Relaxed structures: Li4MgHg2Ge

Films of Li4MgHg2Ge with (11-20) faces were cut to different thicknesses. Each has the bulk's composition, and bare surfaces. The in-plane lattice was held at the bulk's, and all atoms relaxed.

The (11-20) surface of Li4MgHg2Ge (R3m), 4.6 Å film, relaxed in PBEsol:
16
Lattice="8.0595 -0.0016 0 -2.5766 7.4631 0 0 0 15.2785" pbc="T T F"
Mg 1.312 1.96 6.268
Li -1.166 3.569 6.344
Li 1.666 7.375 6.29
Li -1.487 6.478 6.403
Li 4.031 3.054 6.478
Hg 6.877 0.849 6.661
Ge 3.966 5.634 6.711
Hg 1.414 4.66 6.846
Hg 2.702 0.928 8.433
Ge 5.255 1.902 8.568
Hg 5.589 4.58 8.618
Li 2.743 6.786 8.801
Li -0.199 2.746 8.875
Li -2.455 7.3 8.935
Li 2.955 3.643 8.988
Mg 0.024 5.692 9.011

The (11-20) surface of Li4MgHg2Ge (R3m), 6.8 Å film, relaxed in PBEsol:
24
Lattice="8.0595 -0.0016 0 -2.5766 7.4631 0 0 0 17.557" pbc="T T F"
Li -1.626 6.44 6.179
Mg 1.338 1.894 6.371
Li 4.157 2.993 6.382
Li -1.217 3.675 6.506
Ge 3.996 5.611 6.464
Li 1.609 7.402 6.517
Hg 6.783 0.894 6.587
Hg 1.512 4.626 6.673
Hg 2.676 1.011 8.779
Ge 5.291 1.876 8.779
Li -0.092 2.726 8.779
Li 2.936 3.725 8.779
Hg 5.437 4.715 8.779
Mg 0.001 5.686 8.779
Li 2.97 6.563 8.779
Li -2.479 7.361 8.779
Hg 1.512 4.626 10.884
Hg 6.783 0.894 10.97
Li 1.609 7.402 11.04
Li -1.217 3.675 11.051
Ge 3.996 5.611 11.093
Mg 1.338 1.894 11.186
Li 4.157 2.993 11.175
Li -1.626 6.44 11.378

The (11-20) surface of Li4MgHg2Ge (R3m), 9.1 Å film, relaxed in PBEsol:
32
Lattice="8.0595 -0.0016 0 -2.5766 7.4631 0 0 0 19.8356" pbc="T T F"
Mg 1.274 1.955 6.118
Li 6.776 3.641 6.342
Li -1.469 6.477 6.525
Ge 4.025 5.585 6.574
Li 1.678 7.375 6.557
Hg 6.898 0.822 6.653
Li 3.979 3.004 6.67
Hg 1.48 4.622 6.692
Hg 2.552 1.045 8.46
Li -0.125 2.684 8.593
Ge 5.247 1.807 8.703
Hg 5.538 4.642 8.743
Li 3.017 6.597 8.819
Mg 0.114 5.671 8.881
Li 2.807 3.87 9.038
Li -2.504 7.356 8.952
Li 4.095 0.138 10.797
Li -1.216 3.625 10.884
Mg 1.402 1.94 10.955
Li 4.305 2.866 11.017
Hg 6.826 0.91 11.093
Ge 3.958 5.538 11.132
Li -1.413 6.416 11.243
Hg 1.263 4.777 11.375
Hg 2.768 0.891 13.143
Hg 5.61 4.554 13.183
Li 2.691 6.736 13.165
Ge 5.313 1.854 13.261
Li -0.18 2.746 13.31
Li 2.967 3.643 13.278
Li 5.488 7.372 13.493
Mg -0.014 5.686 13.717

The (11-20) surface of Li4MgHg2Ge (R3m), 11.4 Å film, relaxed in PBEsol:
40
Lattice="8.0595 -0.0016 0 -2.5766 7.4631 0 0 0 22.1141" pbc="T T F"
Mg 1.328 1.965 6.332
Li -1.159 3.666 6.425
Li -1.519 6.473 6.375
Li 4.102 3.038 6.601
Hg 1.522 4.673 6.573
Ge 4.021 5.639 6.568
Li 1.664 7.433 6.558
Hg 6.887 0.881 6.677
Hg 2.588 0.957 8.618
Mg 0.083 5.625 8.729
Ge 5.211 1.807 8.759
Li -0.169 2.679 8.823
Hg 5.509 4.625 8.755
Li 2.83 3.779 8.915
Li 2.901 6.58 8.86
Li 5.505 7.326 8.876
Li 4.008 0.079 11.057
Hg 6.789 0.94 11.057
Mg 1.436 1.873 11.057
Li 4.261 2.876 11.057
Li -1.269 3.728 11.057
Hg 1.339 4.718 11.057
Ge 3.996 5.54 11.057
Li -1.402 6.379 11.057
Li 2.83 3.779 13.199
Li 5.505 7.326 13.238
Li -0.169 2.679 13.291
Li 2.901 6.58 13.254
Ge 5.211 1.807 13.355
Hg 5.509 4.625 13.36
Mg 0.083 5.625 13.385
Hg 2.588 0.957 13.496
Hg 6.887 0.881 15.437
Li 4.102 3.038 15.513
Hg 1.522 4.673 15.541
Ge 4.021 5.639 15.546
Li 1.664 7.433 15.556
Li -1.159 3.666 15.689
Li -1.519 6.473 15.739
Mg 1.328 1.965 15.782
